Relaxed structures: CuAuF5

In CuAuF5, one F atom in 20 (next to 1 Au) was replaced by O or Cl. All runs used one cell of 28 atoms, in which the atoms and the lattice relaxed.

CuAuF5 (C2/c), spin-polarized, relaxed in r2SCAN+D3(BJ):
{"group": "C2/c", "cell": {"a": 6.821, "b": 8.013, "c": 6.835, "beta": 93.31}, "sites": [["Au", "4e", 0, 0.3757, 0.75], ["Cu", "4a", 0, 0, 0], ["F", "4e", 0, 0.1008, 0.25], ["F", "8f", 0.126, 0.1909, 0.8948], ["F", "8f", 0.1515, 0.4547, 0.3927]]}

O substituting for F (next to 1 Au) in CuAuF5 (C2/c), 1 in 20, spin-polarized, relaxed in r2SCAN+D3(BJ):
28
Lattice="6.7426 0.4045 0.0055 -0.4541 -8.0601 -0.0072 -3.1407 -4.2162 -6.7994" pbc="T T T"
F -0.885 -9.647 -6.224
F 2.674 -5.382 -6.23
F 2.403 -8.255 -6.012
F -0.685 -4.434 -5.861
F -0.261 -7.246 -5.13
Au 3.364 -6.842 -5.123
F 3.365 -3.003 -5.12
Au 0.333 -3.009 -5.036
F 0.731 -9.487 -4.26
F 4.168 -5.312 -4.216
F 4.272 -8.172 -4.042
O 1.25 -4.244 -3.9
Cu -0.209 -8.053 -3.423
Cu 3.207 -3.845 -3.434
F -1.242 -3.757 -2.817
F 2.048 -7.507 -2.726
F -1.118 -6.584 -2.591
F 2.497 -2.286 -2.51
F -0.193 -8.859 -1.708
Au -0.263 -5.051 -1.746
F 3.302 -4.642 -1.726
Au 3.401 -0.796 -1.649
F 0.724 -3.634 -0.892
F 3.98 -7.462 -0.798
F 0.477 -6.475 -0.618
F 4.081 -2.287 -0.572
Cu -0.459 -8.049 -0.033
Cu 3.104 -3.843 -0.02

O substituting for F (next to 1 Au) in CuAuF5 (C2/c), 1 in 20, spin-polarized, relaxed in rVV10:
28
Lattice="6.8421 0.2243 0.0445 -0.2459 -8.0531 -0.0562 -3.1161 -4.174 -6.9723" pbc="T T T"
F -0.683 -9.731 -6.35
F 2.559 -8.437 -6.254
F 2.767 -5.504 -6.291
F -0.593 -4.54 -5.995
F -0.039 -7.264 -5.285
Au 3.537 -7.034 -5.264
F 3.525 -3.116 -5.234
Au 0.411 -3.092 -5.11
F 0.974 -9.515 -4.335
F 4.343 -5.514 -4.276
F 4.495 -8.412 -4.221
O 1.351 -4.34 -3.944
Cu -0.015 -8.063 -3.539
Cu 3.29 -4.002 -3.529
F -1.18 -3.681 -2.873
F 2.322 -7.484 -2.766
F -0.95 -6.557 -2.756
F 2.611 -2.312 -2.591
F -0.035 -8.879 -1.795
Au -0.123 -5.002 -1.83
F 3.388 -4.772 -1.766
Au 3.257 -8.878 -1.714
F 0.866 -3.584 -0.885
F 4.308 -7.483 -0.764
F 0.69 -6.46 -0.728
F 4.236 -2.379 -0.633
Cu 6.571 -7.807 -0.048
Cu 3.254 -3.939 -0.033

Cl substituting for F (next to 1 Au) in CuAuF5 (C2/c), 1 in 20, spin-polarized, relaxed in r2SCAN+D3(BJ):
28
Lattice="7.1665 0.4762 -0.07 -0.5344 -8.0351 0.0624 -3.291 -4.1725 -6.6978" pbc="T T T"
Cu 0.046 -7.915 -6.684
Cu -3.185 -4.18 -6.678
F 3.044 -5.314 -6.296
F -0.999 -9.422 -6.178
F -0.897 -4.264 -6.013
F 2.578 -8.089 -5.816
Au -0.338 -10.957 -5.078
Au 3.693 -6.707 -5.068
F 3.665 -2.912 -5.072
F -0.293 -7.17 -4.991
F 4.643 -5.191 -4.284
F 0.612 -9.503 -4.178
Cl 1.239 -4.58 -4.027
F 4.567 -8.012 -3.93
Cu 3.707 -3.724 -3.374
Cu -0.26 -8 -3.302
F 2.131 -7.502 -2.768
F -1.341 -3.707 -2.698
F 2.698 -2.275 -2.554
F -1.247 -6.593 -2.394
F 3.676 -4.53 -1.66
Au 3.577 -0.757 -1.706
F -0.13 -8.8 -1.613
Au -0.397 -5.015 -1.594
F 4.056 -7.39 -0.802
F 0.645 -3.585 -0.845
F 0.401 -6.392 -0.464
F 4.278 -2.146 -0.501

Cl substituting for F (next to 1 Au) in CuAuF5 (C2/c), 1 in 20, spin-polarized, relaxed in rVV10:
28
Lattice="7.2578 0.4196 -0.0383 -0.4766 -8.0485 0.0601 -3.332 -4.1561 -6.8355" pbc="T T T"
Cu 0.058 -7.93 -6.813
Cu -3.238 -4.169 -6.826
F 3.069 -5.371 -6.378
F -0.996 -9.449 -6.271
F -0.922 -4.328 -6.137
F 2.62 -8.194 -5.94
Au -0.293 -11.014 -5.161
F 3.74 -2.931 -5.155
F -0.253 -7.163 -5.084
Au 3.752 -6.798 -5.143
F 4.714 -5.26 -4.316
F 0.671 -9.534 -4.226
Cl 1.274 -4.643 -4.102
F 4.66 -8.137 -3.999
Cu -0.24 -8.02 -3.37
Cu 3.771 -3.755 -3.423
F 2.243 -7.45 -2.776
F -1.324 -3.65 -2.735
F 2.759 -2.262 -2.627
F -1.23 -6.584 -2.459
F -0.112 -8.846 -1.657
Au 3.178 -8.786 -1.657
F 3.714 -4.584 -1.683
Au -0.344 -4.991 -1.627
F 4.22 -7.385 -0.756
F 0.74 -3.553 -0.843
F 0.486 -6.414 -0.503
F 4.368 -2.178 -0.512
